Computed properties of ErPtP (F-43m)

ErPtP was modelled from ErPtSb (F-43m) by replacing Sb by P.

How was it computed?
PBEsol: plane-wave DFT (VASP), gave the structure
PBEsol+SOC: plane-wave DFT (VASP), at the PBEsol geometry

Computing times, on virtual CPUs of a shared Intel Xeon server
Method | k-points | One run
PBEsol (VASP) | 9×9×9 | not given
PBEsol+SOC (VASP) | 9×9×9 | not given
r2SCAN (our DFT code) | 9×9×9 | 66 s on 1 CPU
HSE06 (our DFT code) | 7×7×7 | 88 s on 4 CPUs
HSE12 (our DFT code) | 7×7×7 | 90 s on 4 CPUs
One run is the wall time to compute the 3-atom cell from scratch, at fixed geometry with those k-points, plus any analysis of its bands, orbitals and charges, which differs between methods.

The formation energy's elemental references include orthorhombic P. PBEsol: Without U the 4f levels lie too near the Fermi level. PBEsol+SOC: Without U the 4f levels lie too near the Fermi level; the spins' axis needn't be the easy one; such a functional's orbital moments tend to be too small, by 30 to 50% in metallic Fe and Co and several times over in CoO; the orbital moments and any gap depend on which of an open shell's states the run finds, which needn't be the lowest. Bulk ErPtP was computed with parallel spins. At its relaxed geometry under PBEsol, the lower of two antiparallel starts ends within 15 meV per magnetic atom, so the true order is left open. A review of the runs doubts the spin moment per atom, formation energy and volume per atom from r2SCAN (our DFT code), as the run may have ended in a false, metastable or unconverged electronic or spin state.

Where are the atoms?
{"space_group": "F-43m (No. 216)", "abc_angstrom": [6.202, 6.202, 6.202], "angles": [90, 90, 90], "sites": [["P", "4b", 0, 0, 0.5], ["Er", "4a", 0, 0, 0], ["Pt", "4c", 0.25, 0.25, 0.25]]}

What is known of its stability?
At 0 K, PBEsol in our DFT code finds almost no stiffness against one strain, though rVV10+U in our DFT code finds no imaginary vibration at the zone centre.

What does the calculation predict?
Property | Method and value
Formation energy (eV/atom) | PBEsol gives −0.956
Spin moment per atom (μB) | PBEsol gives 0.94, PBEsol+SOC gives 0.89
Volume per atom (Å³) | PBEsol gives 19.88

It has no band gap in PBEsol, and the states at the Fermi level are mainly Er f. It has none in HSE06 either.